Trigonal Y3Se4 from first principles

Y3Se4 was built from Bi3Se4 (R-3m) by replacing Bi by Y.

Structure relaxed by r2SCAN+rVV10 in our DFT code. Relaxed separately: rVV10 (our DFT code).

Computing times, on virtual CPUs of a shared AMD EPYC server
Method | k-points | One run
r2SCAN+rVV10 (our DFT code) | 8×8×8 | 53 s on 1 CPU
rVV10 (our DFT code) | 8×8×8 | 41 s on 1 CPU
r2SCAN+rVV10 (VASP) | 8×8×8 | not given
HSE06 (our DFT code) | 7×7×7 | 36 s on 8 CPUs
One run is the wall time to compute the 7-atom cell from scratch, at fixed geometry with those k-points, plus any analysis of its bands, orbitals and charges, which differs between methods.

The density of states is a broadened average over interpolated bands, and can be 20% or more from the value at the Fermi level itself.

The crystal is trigonal (R-3m). Its primitive cell in extended XYZ format, in Å:
7
Lattice="-4.0898 0 0 2.0449 -3.5419 0 2.0449 1.1806 12.9827" pbc="T T T"
Se 0 0 4.922
Se 0 -2.361 8.06
Se 0 0 11.309
Se 0 -2.361 1.674
Y 0 0 0
Y -2.045 -1.181 3.529
Y 2.045 -1.181 9.454

At 0 K, rVV10 finds no imaginary vibration at the zone centre.

Property | Method and value
Formation energy (eV/atom) | r2SCAN+rVV10 gives −2.088, rVV10 gives −1.788
Volume per atom (Å³) | r2SCAN+rVV10 gives 26.87, rVV10 gives 27.51
Bulk modulus (GPa) | r2SCAN+rVV10 gives 38, rVV10 gives 39
Density of states at E_F (states/eV per atom) | r2SCAN+rVV10 gives 0.25, rVV10 gives 0.29
Shear modulus (GPa) | r2SCAN+rVV10 gives 20, rVV10 gives 19
Highest phonon at Γ (cm⁻¹) | rVV10 gives 218

It has no band gap in r2SCAN+rVV10, and the states at the Fermi level are mainly Y d. It has none in HSE06 either.